Monoclinic PdNiSb4 from first principles

The starting structure is a calculated one from the Alexandria database (agm003742724).

How was it computed?
We optimised the atoms and lattice with plane-wave r2SCAN in our DFT code, keeping the symmetry. For comparison we relaxed it with the hybrid HSE06 (our DFT code), PBEsol (VASP) and the machine-learned potential MACE-MPA-0.

Computing times, on virtual CPUs of a shared AMD EPYC server
Method | k-points | One run
r2SCAN (our DFT code) | 5×5×5 | 1.7 min on 1 CPU
r2SCAN (GPAW) | 5×5×5 | not given
PBEsol (VASP) | 5×5×5 | not given
r2SCAN+rVV10 (our DFT code) | 5×5×5 | 65 s on 1 CPU
HSE06 (our DFT code) | 5×5×5 | 69 s on 8 CPUs
MACE-MPA-0 | n/a | under 1 s on 1 CPU
PBEsol+DMFT (w2dynamics) | 6×6×6 | not given
One run is the wall time to compute the 12-atom cell from scratch, at fixed geometry with those k-points, plus any analysis of its bands, orbitals and charges, which differs between methods. DMFT's k-points and times are for primitive cells, which can have fewer atoms, and one run covers its bands and all the iterations of its loop.

The properties listed below are for a state with no moment on Ni. HSE06 tends to make a metal's bands too wide and its moments too large, so a GGA is often nearer to measurement. The density of states is a broadened average over interpolated bands, and can be 20% or more from the value at the Fermi level itself.

Where are the atoms?
The crystal is monoclinic (P21/c). Its primitive cell in extended XYZ format, in Å:
12
Lattice="6.404 0 0.0038 0 6.3992 0 -0.0521 0 6.3938" pbc="T T T"
Ni 0 0 0
Ni -0.026 3.2 3.197
Pd 3.176 0 3.199
Pd 3.202 3.2 0.002
Sb 0.74 0.854 4.058
Sb 5.612 5.546 2.339
Sb 5.586 4.053 5.536
Sb 0.766 2.346 0.861
Sb 2.287 3.988 3.976
Sb 4.065 2.412 2.421
Sb 4.038 0.788 5.618
Sb 2.313 5.611 0.779

What does the calculation predict?
Property | Method and value
Formation energy (eV/atom) | r2SCAN gives −0.243, HSE06 gives −0.337, PBEsol gives −0.294, MACE-MPA-0 gives −0.257
Volume per atom (Å³) | r2SCAN gives 21.84, HSE06 gives 21.43, PBEsol gives 21.23, MACE-MPA-0 gives 22.14
Bulk modulus (GPa) | MACE-MPA-0 gives 83
Density of states within 0.4 eV of E_F (states/eV per atom) | r2SCAN gives 0.36, HSE06 gives 0.29, PBEsol gives 0.40

It has no band gap in r2SCAN. It has none in HSE06 either. GAM in the program VASP disagrees on the formation energy, giving −0.011 eV/atom. Dynamical mean-field theory (PBEsol+DMFT in w2dynamics; U = 8.5 eV and J = 0.93 eV on Ni d; U = 5.1 eV and J = 0.7 eV on Pd d; a static U of 2 eV on Sb p) describes the paramagnet at 600 K. Such results depend on U and J, and some true Mott insulators stay metals. The paramagnet is a Fermi liquid. It has a mass enhancement of 1.0 and no large unscreened d moment.

What is known of its stability?
At 0 K, MACE-MPA-0 finds no imaginary vibration at the zone centre.